Computed properties of YCoGeSi (Cmcm)

YCoGeSi was built from YNiGeSi (Cmcm) by replacing Ni by Co.

We optimised the atoms and lattice with plane-wave r2SCAN in VASP, keeping the symmetry. For comparison we relaxed it with PBEsol (VASP) and the machine-learned potential PET-OMat-S.

Computing times, on virtual CPUs of a shared Intel Xeon server
Method | k-points | One run
r2SCAN (VASP) | 9×9×9 | not given
r2SCAN (GPAW) | 9×9×9 | 12 min on 8 CPUs
PBEsol (VASP) | 9×9×9 | not given
r2SCAN-L (VASP) | 9×9×9 | not given
PET-OMat-S | n/a | under 1 s on 1 CPU
PBEsol+DMFT (w2dynamics) | 8×10×10 | not given
One run is the wall time to compute the 8-atom cell from scratch, at fixed geometry with those k-points, plus any analysis of its bands, orbitals and charges, which differs between methods. DMFT's k-points and times are for primitive cells, which can have fewer atoms, and one run covers its bands and all the iterations of its loop.

The properties listed below are for a state with no moment on Co. The density of states is a broadened average over interpolated bands, and can be 20% or more from the value at the Fermi level itself.

Orthorhombic, Cmcm (No. 63), with a = 4.042 Å, b = 16.470 Å, c = 4.014 Å
Si 4c (0, 0.7497, 1/4)
Co 4c (0, 0.3170, 1/4)
Ge 4c (0, 0.4542, 1/4)
Y 4c (0, 0.1115, 1/4)

Method | Formation energy (eV/atom) | Volume per atom (Å³) | Bulk modulus (GPa) | Density of states at E_F (states/eV per atom)
r2SCAN | −0.751 | 16.70 | n/a | 0.44
PBEsol | −0.840 | 16.40 | n/a | 0.47
PET-OMat-S | −0.756 | 16.97 | 109 | n/a

It has no band gap in r2SCAN. Dynamical mean-field theory (PBEsol+DMFT in w2dynamics; U = 7.3 eV and J = 0.88 eV on Co d) describes the paramagnet at 600 K. Such results depend on U and J. The paramagnet is a Fermi liquid. It has a mass enhancement of 1.2 and no large unscreened d moment.

At 0 K, PET-OMat-S finds no imaginary vibration in a supercell of 32 atoms.